Relaxed structures: HfSSe

One point defect at a time was put into HfSSe: S-on-Se antisite; Hf vacancy (next to 2 S and 4 Se); Hf interstitial. The perfect cell has 24 atoms. Its lattice was held, and the atoms relaxed.

A neutral S-on-Se antisite in HfSSe (P2/m), 24-atom cell, relaxed in PBE+D3(BJ) (GPAW):
24
Lattice="-5.8796 0 -6.2658 6.0048 0 -6.3878 5.9422 -7.3231 -0.061" pbc="T T T"
Se 1.745 -1.825 -11.585
S 4.624 -3.655 -10.617
S -1.318 -0.006 -10.556
Hf 6.054 -5.492 -9.568
Hf 0.098 -1.832 -9.489
S 7.458 -7.32 -8.487
S 1.515 -3.666 -8.415
Se 4.398 -5.492 -7.463
Se 4.404 -1.821 -7.45
Se -1.538 -1.841 -7.389
Hf 6.008 -3.661 -6.39
Hf 0.083 -7.306 -6.317
Hf 0.083 -3.678 -6.317
Hf 0.066 0 -6.329
S 1.509 -5.492 -5.261
Se 7.622 -5.492 -5.322
Se 1.682 -1.836 -5.259
S 4.563 -7.321 -4.298
S 4.563 -3.663 -4.298
Hf 5.975 -5.492 -3.225
Hf 0.035 -1.83 -3.162
S 7.395 -7.319 -2.149
S 1.453 -3.665 -2.099
Se 4.333 -5.492 -1.131

A neutral Hf vacancy (next to 2 S and 4 Se) in HfSSe (P2/m), 24-atom cell, spin-polarized, relaxed in PBE+D3(BJ) (GPAW):
{"group": "C2/m", "cell": {"a": 11.885, "b": 14.646, "c": 8.592, "beta": 132.59}, "sites": [["Hf", "2b", 0, 0.5, 0], ["Hf", "4g", 0, 0.2473, 0], ["Hf", "8j", 0.2462, 0.3771, 0.5058], ["S", "4i", 0.1977, 0.5, 0.6489], ["S", "4i", 0.2174, 0, 0.6707], ["S", "8j", 0.2148, 0.2465, 0.6702], ["Se", "8j", 0.043, 0.118, 0.8368], ["Se", "8j", 0.0572, 0.3746, 0.8358]]}

A neutral Hf interstitial in HfSSe (P2/m), 24-atom cell, relaxed in PBE+D3(BJ) (GPAW):
{"group": "C2/m", "cell": {"a": 11.885, "b": 14.646, "c": 8.592, "beta": 132.59}, "sites": [["Hf", "2a", 0, 0, 0], ["Hf", "4e", 0.25, 0.25, 0], ["Hf", "4h", 0, 0.1309, 0.5], ["Hf", "4h", 0, 0.3772, 0.5], ["Hf", "4i", 0.2393, 0.5, 0.9948], ["S", "4i", 0.0346, 0, 0.3294], ["S", "4i", 0.0418, 0.5, 0.3348], ["S", "8j", 0.0338, 0.2509, 0.327], ["Se", "8j", 0.1981, 0.3746, 0.1721], ["Se", "8j", 0.2013, 0.1308, 0.1817]]}
